Relaxed structures: Cu5SnSi

In Cu5SnSi, every Si atom was replaced by Ge or Pb. Each began in the structure of Cu5SnSi, and the atoms and the lattice relaxed within its symmetry.

Cu5SnGe (P4/mmm), unstable to distortion according to a learned potential, relaxed in PBEsol (VASP):
{"group": "P4/mmm", "cell": {"a": 4.018, "c": 6.145}, "sites": [["Cu", "1a", 0, 0, 0], ["Cu", "4i", 0, 0.5, 0.2829], ["Ge", "1b", 0, 0, 0.5], ["Sn", "1c", 0.5, 0.5, 0]]}

Cu5SnPb (P4/mmm), relaxed in PBEsol (VASP):
{"group": "P4/mmm", "cell": {"a": 3.734, "c": 7.939}, "sites": [["Cu", "1a", 0, 0, 0], ["Cu", "4i", 0, 0.5, 0.2415], ["Pb", "1b", 0, 0, 0.5], ["Sn", "1c", 0.5, 0.5, 0]]}
